Orthorhombic Li2MnBr2Cl2 from first principles

This crystal was modelled from Li2MnBr4 (Cmmm) by making a 2 + 2 superlattice of Br and Cl (100) planes.

We optimised the atoms and lattice with plane-wave PBEsol in VASP, keeping the symmetry. We then ran the hybrid HSE06 (our DFT code) on the result. For comparison we relaxed it with r2SCAN (our DFT code).

Computing times, on virtual CPUs of a shared AMD EPYC server
Method | k-points | One run
PBEsol (VASP) | 7×3×2 | not given
r2SCAN (our DFT code) | 7×3×2 | 86 s on 1 CPU
HSE06 (our DFT code) | 4×2×1 | 1.8 min on 1 CPU
HSE06+BSE (VASP) | 7×3×2 | not given
PBEsol+DMFT (w2dynamics) | 10×6×4 | not given
One run is the wall time to compute the 14-atom cell from scratch, at fixed geometry with those k-points, plus any analysis of its bands, orbitals and charges, which differs between methods. The time of a method with +BSE in its name includes its semilocal bands and screening, but not the run whose gap it borrows. DMFT's k-points and times are for primitive cells, which can have fewer atoms, and one run covers its bands and all the iterations of its loop.

The formation energy's elemental references include the Br2 molecule and antiferromagnetic fcc Mn. Bulk Li2MnBr2Cl2 (2 + 2 superlattice) was computed with parallel spins. At its relaxed geometry under PBEsol, one antiparallel start ends within 15 meV per magnetic atom, so the true order is left open.

The crystal is orthorhombic (Pmm2). Its primitive cell in extended XYZ format, in Å:
14
Lattice="-3.7105 0 0 0 0 -7.4585 0 -10.6048 0" pbc="T T T"
Li 0 -7.926 -5.496
Li 0 -2.658 -1.964
Li 0 -2.679 -5.496
Li 0 -7.947 -1.964
Mn -1.855 -5.302 -7.415
Mn -1.855 0 -3.777
Cl 0 0 -5.437
Cl 0 -5.302 -5.717
Cl -1.855 -2.525 -3.751
Cl -1.855 -8.08 -3.751
Br 0 -5.302 -1.873
Br 0 0 -1.892
Br -1.855 -7.926 -7.432
Br -1.855 -2.679 -7.432

Method | Band gap (eV) | Formation energy (eV/atom) | Spin moment per atom (μB) | Volume per atom (Å³)
PBEsol | 1.53 | −1.422 | 0.71 | 20.96
HSE06 | 4.38 | n/a | 0.71 | n/a
r2SCAN | 2.90 | −1.752 | 0.71 | 21.82

In PBEsol the valence edge is mainly Mn d and Br p; the conduction edge is mainly Mn d. Dynamical mean-field theory (PBEsol+DMFT in w2dynamics; U = 6.8 eV and J = 0.76 eV on Mn d; a static U of 3 eV on Br p and 4 eV on Cl p) describes the paramagnet at 600 K. Such results depend on U and J, and a gap is typically 0.6 eV off. The paramagnet is an insulator, whose states are 37% Mn d just below the gap and 82% just above. It has a gap of about 5.0 eV and unscreened d moments of up to 4.9 μB. Excitons were added by the Bethe-Salpeter equation (HSE06+BSE, in VASP), on r2SCAN bands moved rigidly to the gap of HSE06. A supercell's folded zone can make an indirect gap and its exciton count as direct. In tests, such excitons' binding energies lay 10 to 90% above those of published calculations. The ions are held still. In a polar crystal their screening weakens the real binding, at times severalfold if it is well under 1 eV. In a magnet the binding energy is rough, and excitons that flip a spin are left out. The equation's k-mesh and limited bands can put its refractive index 5% off, or 10% near the absorption edge. HSE06's gap is often 1 to 3 eV too narrow in a wide-gap crystal, and about 1 eV in a thin film, which puts the excitons too low by as much, and an index up to 15% too high. In HSE06+BSE, the lowest direct exciton's binding energy is 1.25 eV, the lowest bright exciton's energy is 4.50 eV and the mean refractive index at 589 nm is 1.86. The binding energy counts from the smallest direct gap, and that exciton is dark or weak.

At 0 K, PBEsol finds no imaginary vibration at the zone centre.